Crystal record: NaLaNi2O4 (Amm2)

The starting structure is that of SrCuO2 (Cmcm), with Sr replaced by equal parts of Na and La and Cu replaced by Ni in one ordered arrangement.

The geometry is from PBE (420 eV cutoff) under symmetry constraints. Values from the machine-learned potential MACE-MPA-0 follow a separate relaxation.

Computing times, on virtual CPUs of a shared Intel Xeon (Granite Rapids) server
Method | k-points | One run
PBE | 9×9×9 | 50 s on 12 CPUs
MACE-MPA-0 | n/a | under 1 s on 1 CPU
One run is the wall time to compute the 8-atom cell from scratch, at fixed geometry with those k-points, plus any analysis of its bands, orbitals and charges, which differs between methods.

The density of states is a broadened average over interpolated bands, and can be 20% or more from the value at the Fermi level itself. PBE often misses the gap of magnetic compounds like this one. The spins were started parallel, and another order may lie lower.

The crystal is orthorhombic (Amm2). Its primitive cell in extended XYZ format, in Å:
8
Lattice="0 -3.6356 0 3.7518 0 0 0 1.8178 7.8901" pbc="T T T"
O 1.876 -1.818 4.954
O 0 0 2.874
O 0 -1.818 7.015
O 1.876 0 0.85
Na 0 0 5.334
Ni 0 0 0.974
Ni 1.876 -1.818 6.792
La 1.876 -1.818 2.766

Property | Method and value
Formation energy (eV/atom) | PBE gives −1.664
Spin moment per atom (μB) | PBE gives 0.11
Volume per atom (Å³) | PBE gives 13.45, MACE-MPA-0 gives 14.14
Density of states at E_F (states/eV per atom) | PBE gives 0.35

It has no band gap in PBE, and the states at the Fermi level are mainly Ni d and O p. The hybrid HSE06 in a DFT program has no result, as its electronic state failed the program's own checks.

At 0 K, MACE-MPA-0 finds a vibration that is very soft or unstable.